Orthorhombic PbV3Ge4 from first principles

This crystal was built from PbSi3Ge4 (Amm2; itself made from SiGe by substitution) by replacing Si by V.

Method
The geometry is from PBE (GPAW, 550 eV cutoff) under symmetry constraints. Values from the machine-learned potential SevenNet-0 follow a separate relaxation.

Computing times, on virtual CPUs of a shared server
Method | k-points | One run
PBE (GPAW) | 10×6×6 | 3.2 min on 8 CPUs
SevenNet-0 | n/a | under 1 s on 1 CPU
One run is the wall time to compute the 8-atom cell from scratch, at fixed geometry with those k-points, plus any analysis of its bands, orbitals and charges, which differs between methods.

The cell's proportions changed by 76% as it relaxed. A machine-learned potential finds that this structure, once disturbed, distorts and gains at least 177 meV per atom. The density of states is a broadened average over interpolated bands, and can be 20% or more from the value at the Fermi level itself. The spins were started parallel, and another order may lie lower.

Structure
The crystal is orthorhombic, Amm2 (No. 38), with a = 4.895 Å, b = 7.241 Å, c = 8.000 Å. Its sites are V 2a (0, 0, 0.412), 4e (1/2, 0.189, 0.171); Ge 4d (0, 0.318, 0.211), 2b (1/2, 0, 0.833), 2b (1/2, 0, 0.454); Pb 2a (0, 0, 0.036).

Stability
At 0 K, SevenNet-0 finds it unstable, with imaginary vibration at the zone centre (down to 69i cm⁻¹). In PBE it is unstable against its elements.

Properties
Formation energy (eV/atom): PBE gives 0.294, SevenNet-0 gives 0.151
Spin moment per atom (μB): PBE gives 0.12
Volume per atom (Å³): PBE gives 17.72, SevenNet-0 gives 17.08
Density of states at E_F (states/eV per atom): PBE gives 0.79

It has no band gap in PBE, and the states at the Fermi level are mainly V d.